Crystal record: La2V3Ge4Si (Ibam)

The starting structure is that of Ce2Co3Ge5 (Ima2), with Co replaced by V, Ce replaced by La, and the Ge on one of its sites replaced by Si.

Method
VASP relaxed the atoms and the lattice in PBE, with PBE PAW potentials (Si, V_pv, Ge_d, La), a 520 eV cutoff, Gaussian smearing of 0.1 eV and 5×5×5 k-points along the computed cell's own vectors. The spins are collinear and spin–orbit coupling is left out, so no moment has an orbital part. An atom's moment is the part within a sphere round it, so the atoms' moments needn't add up to the cell's. In a test, such moments on V to Ni lay typically 0.2 to 0.4 μB from measured ordered moments.

Computing times, on virtual CPUs of a shared Intel Xeon server
Method | k-points | Work | Runs | Total CPU time
PBE (VASP) | 5×5×5 | 1 cell of 20 atoms, relaxed | 5 | 21 h
A total includes any relaxation, mostly from another method's geometry, and further runs for band edges, spin states, other properties or references, whose cells and meshes can differ.

The PBE formation energy is against the pure elements, each relaxed by the same method, and has no fitted corrections. In a test on known compounds, such values lay typically 0.05 eV per atom from measured enthalpies, and over 0.18 in one case of ten. It doesn't show whether the crystal is stable against other compounds.

Structure
The crystal is orthorhombic, Ibam (No. 72), with a = 10.219 Å, b = 12.951 Å, c = 5.851 Å. These and the sites are of the conventional cell, and the computed one has 20 atoms.

Element | Site | Position | Spin moment in PBE (μB)
Si | 4b | 0, 1/2, 1/4 | −0.04
V | 4a | 0, 0, 1/4 | 0.45
V | 8j | 0.4234, 0.1412, 0 | 1.06
Ge | 8g | 0, 0.2092, 1/4 | −0.03
Ge | 8j | 0.1801, 0.0913, 0 | −0.03
La | 8j | 0.2384, 0.3674, 0 | 0.02

Results
Property | Method and value
Net spin moment of the 20-atom cell | PBE gives 5.87 μB
Formation energy | PBE gives −0.409 eV/atom
Volume | PBE gives 19.36 Å³ per atom

In PBE the state given has parallel spins, and no gap or one of under 0.1 eV. Its spins started with sizes of 2.5 μB on V. The crystal was first relaxed from a start with parallel spins, and one other pattern of signs was then tried at that geometry. That ended with much the same moments as the first. An order that wasn't tried may lie lower. The relaxation kept the symmetry of the atoms and their starting spins. Any distortions of under 0.02 Å were then averaged out. The crystal started in the space group Ima2 and ended in Ibam.